Relaxed structures: Cu8Al3

Films of Cu8Al3 with (100) faces were cut to different thicknesses. Each has the bulk's composition, and bare surfaces. Indices refer to the conventional cell of the ordered crystal (C2/m). On the cubic axes of the simpler crystal in which Al and Cu aren't told apart, (100) is of the type {510}. The in-plane lattice was held at the bulk's, and all atoms relaxed.

The (100) surface of Cu8Al3 (C2/m), 4.0 Å film, relaxed in r2SCAN:
11
Lattice="9.3939 0 0 0 3.5599 0 0 0 16.5998" pbc="T T F"
Cu 1.652 0 6.751
Cu 3.294 1.78 7.153
Cu 4.953 0 7.347
Al 6.76 1.78 7.359
Cu 8.585 0 7.678
Al 1.056 1.78 8.3
Cu 2.92 0 8.922
Al 4.745 1.78 9.241
Cu 6.552 0 9.253
Cu 8.211 1.78 9.447
Cu 0.459 0 9.849

The (100) surface of Cu8Al3 (C2/m), 4.0 Å film, relaxed in PBEsol:
11
Lattice="9.3562 0 0 0 3.5571 0 0 0 16.5998" pbc="T T F"
Cu 1.64 0 6.754
Cu 3.28 1.779 7.154
Al 6.739 1.779 7.348
Cu 4.927 0 7.359
Cu 8.558 0 7.68
Al 1.051 1.779 8.3
Cu 2.901 0 8.92
Cu 6.532 0 9.241
Al 4.72 1.779 9.252
Cu 8.179 1.779 9.446
Cu 0.463 0 9.846

The (100) surface of Cu8Al3 (C2/m), 8.0 Å film, relaxed in r2SCAN:
22
Lattice="9.3939 0 0 0 3.5599 0 0 0 20.5767" pbc="T T F"
Cu 1.552 0 6.671
Cu 3.272 1.78 6.994
Cu 5.03 0 7.301
Al 6.856 1.78 7.469
Cu 8.617 0 7.901
Al 0.989 1.78 8.245
Cu 2.879 0 8.719
Al 4.654 1.78 9.091
Cu 6.487 0 9.383
Cu 8.27 1.78 9.687
Cu 0.695 0 10.11
Cu 2.472 1.78 10.467
Cu 4.291 0 10.889
Cu 6.073 1.78 11.194
Al 7.907 0 11.486
Cu 0.288 1.78 11.858
Al 2.178 0 12.332
Cu 3.944 1.78 12.675
Al 5.705 0 13.108
Cu 7.531 1.78 13.276
Cu 9.289 0 13.583
Cu 1.615 1.78 13.905

The (100) surface of Cu8Al3 (C2/m), 8.0 Å film, relaxed in PBEsol:
22
Lattice="9.3562 0 0 0 3.5571 0 0 0 20.5767" pbc="T T F"
Cu 1.542 0 6.686
Cu 3.26 1.779 7.005
Cu 5.006 0 7.312
Al 6.836 1.779 7.459
Cu 8.585 0 7.912
Al 0.984 1.779 8.251
Cu 2.868 0 8.727
Al 4.636 1.779 9.1
Cu 6.462 0 9.382
Cu 8.233 1.779 9.688
Cu 0.692 0 10.11
Cu 2.462 1.779 10.467
Cu 4.277 0 10.889
Cu 6.048 1.779 11.195
Al 7.875 0 11.476
Cu 0.287 1.779 11.849
Al 2.17 0 12.325
Cu 3.926 1.779 12.665
Al 5.675 0 13.118
Cu 7.504 1.779 13.265
Cu 9.25 0 13.572
Cu 1.612 1.779 13.891

The (100) surface of Cu8Al3 (C2/m), 11.9 Å film, relaxed in r2SCAN:
33
Lattice="9.3939 0 0 0 3.5599 0 0 0 24.5536" pbc="T T F"
Cu 1.57 0 6.661
Cu 3.29 1.78 6.983
Cu 5.042 0 7.304
Al 6.867 1.78 7.468
Cu 8.621 0 7.885
Al 0.99 1.78 8.231
Cu 2.893 0 8.695
Al 4.674 1.78 9.098
Cu 6.507 0 9.389
Cu 8.28 1.78 9.703
Cu 0.684 0 10.077
Cu 2.463 1.78 10.441
Cu 4.28 0 10.867
Cu 6.101 1.78 11.209
Al 7.944 0 11.508
Cu 0.327 1.78 11.901
Al 2.111 0 12.277
Cu 3.896 1.78 12.653
Al 5.673 0 13.045
Cu 7.515 1.78 13.344
Cu 9.337 0 13.687
Cu 1.76 1.78 14.113
Cu 3.539 0 14.476
Cu 5.337 1.78 14.851
Cu 7.109 0 15.165
Al 8.942 1.78 15.455
Cu 1.33 0 15.858
Al 3.233 1.78 16.323
Cu 4.995 0 16.668
Al 6.75 1.78 17.086
Cu 8.574 0 17.249
Cu 0.933 1.78 17.571
Cu 2.653 0 17.892

The (100) surface of Cu8Al3 (C2/m), 11.9 Å film, relaxed in PBEsol:
33
Lattice="9.3562 0 0 0 3.5571 0 0 0 24.5536" pbc="T T F"
Cu 1.562 0 6.68
Cu 3.28 1.779 6.998
Cu 5.021 0 7.317
Al 6.849 1.779 7.459
Cu 8.591 0 7.901
Al 0.987 1.779 8.242
Cu 2.883 0 8.71
Al 4.657 1.779 9.11
Cu 6.484 0 9.392
Cu 8.246 1.779 9.709
Cu 0.683 0 10.084
Cu 2.453 1.779 10.449
Cu 4.265 0 10.872
Cu 6.077 1.779 11.213
Al 7.914 0 11.505
Cu 0.325 1.779 11.902
Al 2.103 0 12.277
Cu 3.88 1.779 12.652
Al 5.648 0 13.048
Cu 7.485 1.779 13.341
Cu 9.297 0 13.681
Cu 1.752 1.779 14.104
Cu 3.523 0 14.469
Cu 5.316 1.779 14.844
Cu 7.078 0 15.161
Al 8.905 1.779 15.443
Cu 1.323 0 15.844
Al 3.218 1.779 16.311
Cu 4.971 0 16.652
Al 6.712 1.779 17.094
Cu 8.541 0 17.237
Cu 0.925 1.779 17.556
Cu 2.644 0 17.873
